Relaxed structures: In3AlP2As2

One point defect at a time was put into In3AlP2As2: P-on-Al antisite; As vacancy (next to 4 In); Al interstitial. The perfect cell has 32 atoms. Its lattice was held, and the atoms relaxed.

A neutral P-on-Al antisite in In3AlP2As2 (P3m1), 32-atom cell, relaxed in r2SCAN (VASP):
{"group": "P3m1", "cell": {"a": 8.31, "c": 13.722}, "sites": [["Al", "3d", 0.5006, 0.0012, 0.2442], ["As", "1a", 0, 0, 0.4133], ["As", "1b", "1/3", "2/3", 0.6888], ["As", "3d", 0.0033, 0.5016, 0.423], ["As", "3d", 0.3298, 0.1649, 0.6844], ["In", "1a", 0, 0, 0.7619], ["In", "1b", "1/3", "2/3", 0.0067], ["In", "1b", "1/3", "2/3", 0.4983], ["In", "3d", 0.3342, 0.1671, 0.4915], ["In", "3d", 0.3357, 0.1678, 0.0102], ["In", "3d", 0.5013, 0.0025, 0.7569], ["P", "1a", 0, 0, 0.2377], ["P", "1a", 0, 0, 0.9485], ["P", "1b", "1/3", "2/3", 0.1948], ["P", "3d", 0.3473, 0.1736, 0.1975], ["P", "3d", 0.5005, 0.001, 0.9435]]}

A neutral P-on-Al antisite in In3AlP2As2 (P3m1), 32-atom cell, relaxed in PBEsol (VASP):
{"group": "P3m1", "cell": {"a": 8.289, "c": 13.667}, "sites": [["Al", "3d", 0.0001, 0.5, 0.2436], ["As", "1a", 0, 0, 0.4118], ["As", "1b", "1/3", "2/3", 0.6901], ["As", "3d", 0.0038, 0.5019, 0.4232], ["As", "3d", 0.3292, 0.1646, 0.6844], ["In", "1a", 0, 0, 0.7625], ["In", "1b", "1/3", "2/3", 0.0062], ["In", "1b", "1/3", "2/3", 0.4994], ["In", "3d", 0.3335, 0.1667, 0.4911], ["In", "3d", 0.3354, 0.1677, 0.0102], ["In", "3d", 0.5017, 0.0034, 0.7572], ["P", "1a", 0, 0, 0.2357], ["P", "1a", 0, 0, 0.9489], ["P", "1b", "1/3", "2/3", 0.1943], ["P", "3d", 0.3425, 0.1713, 0.1979], ["P", "3d", 0.5007, 0.0014, 0.9441]]}

A neutral As vacancy (next to 4 In) in In3AlP2As2 (P3m1), 32-atom cell, spin-polarized, relaxed in r2SCAN (VASP):
{"group": "P3m1", "cell": {"a": 8.31, "c": 13.722}, "sites": [["Al", "1c", "2/3", "1/3", 0.2434], ["Al", "3d", 0.1695, 0.339, 0.2448], ["As", "1c", "2/3", "1/3", 0.4232], ["As", "3d", 0.0111, 0.5056, 0.6955], ["As", "3d", 0.1755, 0.351, 0.4259], ["In", "1a", 0, 0, 0.0142], ["In", "1a", 0, 0, 0.4501], ["In", "1c", "2/3", "1/3", 0.7535], ["In", "3d", 0.1404, 0.2808, 0.7555], ["In", "3d", 0.5002, 0.0004, 0.0044], ["In", "3d", 0.5048, 0.0097, 0.5061], ["P", "1a", 0, 0, 0.2031], ["P", "1c", "2/3", "1/3", 0.9422], ["P", "3d", 0.1644, 0.3288, 0.9445], ["P", "3d", 0.5002, 0.0004, 0.1945]]}

A neutral As vacancy (next to 4 In) in In3AlP2As2 (P3m1), 32-atom cell, spin-polarized, relaxed in PBEsol (VASP):
{"group": "P3m1", "cell": {"a": 8.289, "c": 13.667}, "sites": [["Al", "1c", "2/3", "1/3", 0.2421], ["Al", "3d", 0.1695, 0.3391, 0.2442], ["As", "1c", "2/3", "1/3", 0.423], ["As", "3d", 0.0131, 0.5065, 0.6965], ["As", "3d", 0.1763, 0.3526, 0.4261], ["In", "1a", 0, 0, 0.0149], ["In", "1a", 0, 0, 0.4491], ["In", "1c", "2/3", "1/3", 0.7526], ["In", "3d", 0.1394, 0.2788, 0.7558], ["In", "3d", 0.5004, 0.0008, 0.0041], ["In", "3d", 0.5052, 0.0103, 0.5067], ["P", "1a", 0, 0, 0.2037], ["P", "1c", "2/3", "1/3", 0.9416], ["P", "3d", 0.1643, 0.3286, 0.9446], ["P", "3d", 0.5003, 0.0006, 0.1939]]}

A neutral Al interstitial in In3AlP2As2 (P3m1), 32-atom cell, spin-polarized, relaxed in r2SCAN (VASP):
{"group": "P3m1", "cell": {"a": 8.31, "c": 13.722}, "sites": [["Al", "1b", "1/3", "2/3", 0.3351], ["Al", "1c", "2/3", "1/3", 0.2344], ["Al", "3d", 0.1653, 0.3305, 0.2347], ["As", "1a", 0, 0, 0.6915], ["As", "1c", "2/3", "1/3", 0.4154], ["As", "3d", 0.0004, 0.5002, 0.6841], ["As", "3d", 0.1666, 0.3332, 0.4169], ["In", "1a", 0, 0, 0.0016], ["In", "1a", 0, 0, 0.501], ["In", "1c", "2/3", "1/3", 0.7557], ["In", "3d", 0.1679, 0.3357, 0.7576], ["In", "3d", 0.5006, 0.0013, 0.0053], ["In", "3d", 0.5035, 0.007, 0.4937], ["P", "1a", 0, 0, 0.1886], ["P", "1c", "2/3", "1/3", 0.9409], ["P", "3d", 0.1677, 0.3353, 0.9425], ["P", "3d", 0.5008, 0.0017, 0.1926]]}

A neutral Al interstitial in In3AlP2As2 (P3m1), 32-atom cell, spin-polarized, relaxed in PBEsol (VASP):
{"group": "P3m1", "cell": {"a": 8.289, "c": 13.667}, "sites": [["Al", "1b", "1/3", "2/3", 0.3344], ["Al", "1c", "2/3", "1/3", 0.2352], ["Al", "3d", 0.163, 0.3261, 0.2319], ["As", "1a", 0, 0, 0.6908], ["As", "1c", "2/3", "1/3", 0.416], ["As", "3d", 0.1658, 0.3316, 0.4159], ["As", "3d", 0.5001, 0.0003, 0.6845], ["In", "1a", 0, 0, 0.0002], ["In", "1a", 0, 0, 0.5004], ["In", "1c", "2/3", "1/3", 0.7573], ["In", "3d", 0.1682, 0.3365, 0.7579], ["In", "3d", 0.5002, 0.0005, 0.0063], ["In", "3d", 0.503, 0.0059, 0.4935], ["P", "1a", 0, 0, 0.1872], ["P", "1c", "2/3", "1/3", 0.9431], ["P", "3d", 0.0008, 0.5004, 0.194], ["P", "3d", 0.1678, 0.3355, 0.9433]]}
